Relaxed structures: Ag2GeSTe2

A uniaxial stress strained Ag2GeSTe2 along [100]. Positive strain is tensile. Indices refer to the conventional cell of the ordered crystal (Cmc21). The atoms and the rest of the lattice relaxed, so that the only stress is the imposed one.

Ag2GeSTe2 (Cmc21), relaxed in r2SCAN (VASP):
{"group": "Cmc2_1", "cell": {"a": 13.193, "b": 7.394, "c": 6.864}, "sites": [["Ag", "8b", 0.1409, 0.1703, 0.0003], ["Ge", "4a", 0, 0.3552, 0.5008], ["S", "4a", 0, 0.3621, 0.1466], ["Te", "8b", 0.162, 0.1917, 0.6009]]}

Ag2GeSTe2 (Cmc21), relaxed in PBEsol (VASP):
{"group": "Cmc2_1", "cell": {"a": 12.973, "b": 7.295, "c": 6.838}, "sites": [["Ag", "8b", 0.1431, 0.1779, 0.9999], ["Ge", "4a", 0, 0.3528, 0.4985], ["S", "4a", 0, 0.3591, 0.1433], ["Te", "8b", 0.1637, 0.1832, 0.6041]]}

Ag2GeSTe2 (Cmc21), relaxed in LAK (VASP):
{"group": "Cmc2_1", "cell": {"a": 13.652, "b": 7.603, "c": 6.953}, "sites": [["Ag", "8b", 0.1419, 0.1649, 0.0027], ["Ge", "4a", 0, 0.359, 0.5001], ["S", "4a", 0, 0.3657, 0.1476], ["Te", "8b", 0.1593, 0.1986, 0.5983]]}

Ag2GeSTe2 (Cmc21), -1.6% uniaxial strain along [100], relaxed in r2SCAN (VASP):
{"group": "Cmc2_1", "cell": {"a": 12.982, "b": 7.448, "c": 6.894}, "sites": [["Ag", "8b", 0.1395, 0.1703, 0.9984], ["Ge", "4a", 0, 0.3546, 0.5017], ["S", "4a", 0, 0.3658, 0.1487], ["Te", "8b", 0.1628, 0.1878, 0.6012]]}

Ag2GeSTe2 (Cmc21), -1.6% uniaxial strain along [100], relaxed in PBEsol (VASP):
{"group": "Cmc2_1", "cell": {"a": 12.765, "b": 7.352, "c": 6.865}, "sites": [["Ag", "8b", 0.1414, 0.1774, 0.9979], ["Ge", "4a", 0, 0.3519, 0.4994], ["S", "4a", 0, 0.3633, 0.1455], ["Te", "8b", 0.1645, 0.1794, 0.6045]]}

Ag2GeSTe2 (Cmc21), -0.8% uniaxial strain along [100], relaxed in r2SCAN (VASP):
{"group": "Cmc2_1", "cell": {"a": 13.087, "b": 7.42, "c": 6.88}, "sites": [["Ag", "8b", 0.1402, 0.1703, 0.9993], ["Ge", "4a", 0, 0.355, 0.5013], ["S", "4a", 0, 0.3639, 0.1477], ["Te", "8b", 0.1624, 0.1897, 0.6011]]}

Ag2GeSTe2 (Cmc21), -0.8% uniaxial strain along [100], relaxed in PBEsol (VASP):
{"group": "Cmc2_1", "cell": {"a": 12.869, "b": 7.324, "c": 6.852}, "sites": [["Ag", "8b", 0.1422, 0.1779, 0.9989], ["Ge", "4a", 0, 0.3522, 0.4989], ["S", "4a", 0, 0.3613, 0.1444], ["Te", "8b", 0.1641, 0.1811, 0.6043]]}

Ag2GeSTe2 (Cmc21), +0.8% uniaxial strain along [100], relaxed in r2SCAN (VASP):
{"group": "Cmc2_1", "cell": {"a": 13.299, "b": 7.369, "c": 6.847}, "sites": [["Ag", "8b", 0.1413, 0.1698, 0.001], ["Ge", "4a", 0, 0.3555, 0.5004], ["S", "4a", 0, 0.3604, 0.1458], ["Te", "8b", 0.1617, 0.1939, 0.6007]]}

Ag2GeSTe2 (Cmc21), +0.8% uniaxial strain along [100], relaxed in PBEsol (VASP):
{"group": "Cmc2_1", "cell": {"a": 13.077, "b": 7.265, "c": 6.823}, "sites": [["Ag", "8b", 0.1436, 0.1779, 0.0007], ["Ge", "4a", 0, 0.3531, 0.4982], ["S", "4a", 0, 0.3572, 0.1424], ["Te", "8b", 0.1634, 0.1852, 0.6038]]}

Ag2GeSTe2 (Cmc21), +1.6% uniaxial strain along [100], relaxed in r2SCAN (VASP):
{"group": "Cmc2_1", "cell": {"a": 13.404, "b": 7.342, "c": 6.83}, "sites": [["Ag", "8b", 0.1415, 0.1691, 0.0017], ["Ge", "4a", 0, 0.3557, 0.5003], ["S", "4a", 0, 0.3587, 0.1451], ["Te", "8b", 0.1614, 0.1962, 0.6004]]}

Ag2GeSTe2 (Cmc21), +1.6% uniaxial strain along [100], relaxed in PBEsol (VASP):
{"group": "Cmc2_1", "cell": {"a": 13.18, "b": 7.236, "c": 6.809}, "sites": [["Ag", "8b", 0.144, 0.1777, 0.0015], ["Ge", "4a", 0, 0.3533, 0.4981], ["S", "4a", 0, 0.3553, 0.1417], ["Te", "8b", 0.1632, 0.1873, 0.6035]]}

Ag2GeSTe2 (Cmc21), +1.6% uniaxial strain along [100], relaxed in LAK (VASP):
{"group": "Cmc2_1", "cell": {"a": 13.869, "b": 7.561, "c": 6.914}, "sites": [["Ag", "8b", 0.1422, 0.1616, 0.0036], ["Ge", "4a", 0, 0.3593, 0.5003], ["S", "4a", 0, 0.3625, 0.1463], ["Te", "8b", 0.1586, 0.2034, 0.5979]]}

Ag2GeSTe2 (Cmc21), +1.6% uniaxial strain along [100], other dimensions held, relaxed in r2SCAN (VASP):
{"group": "Cmc2_1", "cell": {"a": 13.404, "b": 7.395, "c": 6.863}, "sites": [["Ag", "8b", 0.1419, 0.1698, 0.0014], ["Ge", "4a", 0, 0.3558, 0.5007], ["S", "4a", 0, 0.3602, 0.1454], ["Te", "8b", 0.161, 0.1945, 0.6005]]}

Ag2GeSTe2 (Cmc21), +1.6% uniaxial strain along [100], other dimensions held, relaxed in PBEsol (VASP):
{"group": "Cmc2_1", "cell": {"a": 13.18, "b": 7.295, "c": 6.838}, "sites": [["Ag", "8b", 0.1444, 0.1779, 0.0015], ["Ge", "4a", 0, 0.3534, 0.498], ["S", "4a", 0, 0.3566, 0.1413], ["Te", "8b", 0.1627, 0.1859, 0.6037]]}
